Relaxed structures: HfWO5

Biaxial strain was applied to HfWO5 in the (100) plane. Positive strain is tensile. Indices refer to the conventional cell of the ordered crystal (Cm). The atoms and the rest of the lattice relaxed, so that the only stress is the imposed one.

HfWO5 (Cm), -0.5% biaxial strain in the (100) plane, relaxed in PBEsol (VASP):
{"group": "Cm", "cell": {"a": 13.265, "b": 3.816, "c": 3.884, "beta": 90.32}, "sites": [["Hf", "2a", 0.3522, 0.5, 0.9807], ["O", "2a", 0.0118, 0, 0.9944], ["O", "2a", 0.15, 0, 0.5065], ["O", "2a", 0.171, 0.5, 0.0004], ["O", "2a", 0.2967, 0, 0.9886], ["O", "2a", 0.3728, 0.5, 0.4826], ["W", "2a", 0.1454, 0, 0.0468]]}

HfWO5 (Cm), +0.5% biaxial strain in the (100) plane, relaxed in PBEsol (VASP):
{"group": "Cm", "cell": {"a": 13.152, "b": 3.854, "c": 3.923, "beta": 90.34}, "sites": [["Hf", "2a", 0.3523, 0.5, 0.9777], ["O", "2a", 0.0122, 0, 0.9931], ["O", "2a", 0.1507, 0, 0.5057], ["O", "2a", 0.1712, 0.5, 0.0044], ["O", "2a", 0.298, 0, 0.9862], ["O", "2a", 0.3687, 0.5, 0.4802], ["W", "2a", 0.147, 0, 0.0526]]}

HfWO5 (Cm), +1% biaxial strain in the (100) plane, relaxed in PBEsol (VASP):
{"group": "Cm", "cell": {"a": 13.097, "b": 3.873, "c": 3.943, "beta": 90.35}, "sites": [["Hf", "2a", 0.3523, 0.5, 0.9764], ["O", "2a", 0.0123, 0, 0.9925], ["O", "2a", 0.1511, 0, 0.5052], ["O", "2a", 0.1712, 0.5, 0.0063], ["O", "2a", 0.2986, 0, 0.9852], ["O", "2a", 0.3666, 0.5, 0.4791], ["W", "2a", 0.1478, 0, 0.0553]]}

HfWO5 (Cm), +1% biaxial strain in the (100) plane, other dimensions held, relaxed in PBEsol (VASP):
{"group": "Cm", "cell": {"a": 13.208, "b": 3.873, "c": 3.943, "beta": 90.34}, "sites": [["Hf", "2a", 0.3524, 0.5, 0.9784], ["O", "2a", 0.0127, 0, 0.9931], ["O", "2a", 0.1508, 0, 0.5036], ["O", "2a", 0.1714, 0.5, 0.0049], ["O", "2a", 0.2979, 0, 0.9862], ["O", "2a", 0.3674, 0.5, 0.4807], ["W", "2a", 0.1473, 0, 0.0531]]}
